Relaxed structures: Nb2SiN

Shear strain was applied to Nb2SiN between [110] and [001]. The strain is the decrease of the right angle between them, in hundredths of a radian. Indices refer to the conventional cell of the ordered crystal (P4/mmm). On the cubic axes of the simpler crystal in which Si and N aren't told apart, [001] is of the type <100> and [110] is of the type <100>. Only the atoms relaxed in the strained cells.

Nb2SiN (P4/mmm), unstable to distortion according to a learned potential, relaxed in TPSS (VASP):
{"group": "P4/mmm", "cell": {"a": 3.395, "c": 4.873}, "sites": [["N", "1a", 0, 0, 0], ["Nb", "1b", 0, 0, 0.5], ["Nb", "1c", 0.5, 0.5, 0], ["Si", "1d", 0.5, 0.5, 0.5]]}

Nb2SiN (P4/mmm), unstable to distortion according to a learned potential, relaxed in PBEsol (SIESTA):
{"group": "P4/mmm", "cell": {"a": 3.366, "c": 4.831}, "sites": [["N", "1a", 0, 0, 0], ["Nb", "1b", 0, 0, 0.5], ["Nb", "1c", 0.5, 0.5, 0], ["Si", "1d", 0.5, 0.5, 0.5]]}

Nb2SiN (P4/mmm), +0.75% shear strain between [110] and [001], relaxed in r2SCAN (VASP):
{"group": "C2/m", "cell": {"a": 4.781, "b": 4.781, "c": 4.86, "beta": 90.43}, "sites": [["N", "2a", 0, 0, 0], ["Nb", "2b", 0, 0.5, 0], ["Nb", "2c", 0, 0, 0.5], ["Si", "2d", 0, 0.5, 0.5]]}

Nb2SiN (P4/mmm), +0.75% shear strain between [110] and [001], relaxed in PBE (VASP):
{"group": "C2/m", "cell": {"a": 4.797, "b": 4.797, "c": 4.87, "beta": 90.43}, "sites": [["N", "2a", 0, 0, 0], ["Nb", "2b", 0, 0.5, 0], ["Nb", "2c", 0, 0, 0.5], ["Si", "2d", 0, 0.5, 0.5]]}

Nb2SiN (P4/mmm), +0.75% shear strain between [110] and [001], relaxed in TPSS (VASP):
{"group": "C2/m", "cell": {"a": 4.801, "b": 4.801, "c": 4.874, "beta": 90.43}, "sites": [["N", "2a", 0, 0, 0], ["Nb", "2b", 0, 0.5, 0], ["Nb", "2c", 0, 0, 0.5], ["Si", "2d", 0, 0.5, 0.5]]}

Nb2SiN (P4/mmm), +0.75% shear strain between [110] and [001], relaxed in PBEsol (SIESTA):
{"group": "C2/m", "cell": {"a": 4.76, "b": 4.76, "c": 4.831, "beta": 90.43}, "sites": [["N", "2a", 0, 0, 0], ["Nb", "2b", 0, 0.5, 0], ["Nb", "2c", 0, 0, 0.5], ["Si", "2d", 0, 0.5, 0.5]]}

Nb2SiN (P4/mmm), +1.5% shear strain between [110] and [001], relaxed in r2SCAN (VASP):
{"group": "C2/m", "cell": {"a": 4.781, "b": 4.781, "c": 4.86, "beta": 90.86}, "sites": [["N", "2a", 0, 0, 0], ["Nb", "2b", 0, 0.5, 0], ["Nb", "2c", 0, 0, 0.5], ["Si", "2d", 0, 0.5, 0.5]]}

Nb2SiN (P4/mmm), +1.5% shear strain between [110] and [001], relaxed in PBE (VASP):
{"group": "C2/m", "cell": {"a": 4.797, "b": 4.797, "c": 4.87, "beta": 90.86}, "sites": [["N", "2a", 0, 0, 0], ["Nb", "2b", 0, 0.5, 0], ["Nb", "2c", 0, 0, 0.5], ["Si", "2d", 0, 0.5, 0.5]]}

Nb2SiN (P4/mmm), +1.5% shear strain between [110] and [001], relaxed in TPSS (VASP):
{"group": "C2/m", "cell": {"a": 4.801, "b": 4.801, "c": 4.874, "beta": 90.86}, "sites": [["N", "2a", 0, 0, 0], ["Nb", "2b", 0, 0.5, 0], ["Nb", "2c", 0, 0, 0.5], ["Si", "2d", 0, 0.5, 0.5]]}

Nb2SiN (P4/mmm), +1.5% shear strain between [110] and [001], relaxed in PBEsol (SIESTA):
{"group": "C2/m", "cell": {"a": 4.76, "b": 4.76, "c": 4.831, "beta": 90.86}, "sites": [["N", "2a", 0, 0, 0], ["Nb", "2b", 0, 0.5, 0], ["Nb", "2c", 0, 0, 0.5], ["Si", "2d", 0, 0.5, 0.5]]}

Nb2SiN (P4/mmm), +2.25% shear strain between [110] and [001], relaxed in r2SCAN (VASP):
{"group": "C2/m", "cell": {"a": 4.781, "b": 4.781, "c": 4.86, "beta": 91.29}, "sites": [["N", "2a", 0, 0, 0], ["Nb", "2b", 0, 0.5, 0], ["Nb", "2c", 0, 0, 0.5], ["Si", "2d", 0, 0.5, 0.5]]}

Nb2SiN (P4/mmm), +2.25% shear strain between [110] and [001], relaxed in PBE (VASP):
{"group": "C2/m", "cell": {"a": 4.797, "b": 4.797, "c": 4.87, "beta": 91.29}, "sites": [["N", "2a", 0, 0, 0], ["Nb", "2b", 0, 0.5, 0], ["Nb", "2c", 0, 0, 0.5], ["Si", "2d", 0, 0.5, 0.5]]}

Nb2SiN (P4/mmm), +2.25% shear strain between [110] and [001], relaxed in TPSS (VASP):
{"group": "C2/m", "cell": {"a": 4.802, "b": 4.801, "c": 4.874, "beta": 91.29}, "sites": [["N", "2a", 0, 0, 0], ["Nb", "2b", 0, 0.5, 0], ["Nb", "2c", 0, 0, 0.5], ["Si", "2d", 0, 0.5, 0.5]]}

Nb2SiN (P4/mmm), +2.25% shear strain between [110] and [001], relaxed in PBEsol (SIESTA):
{"group": "C2/m", "cell": {"a": 4.76, "b": 4.76, "c": 4.831, "beta": 91.29}, "sites": [["N", "2a", 0, 0, 0], ["Nb", "2b", 0, 0.5, 0], ["Nb", "2c", 0, 0, 0.5], ["Si", "2d", 0, 0.5, 0.5]]}
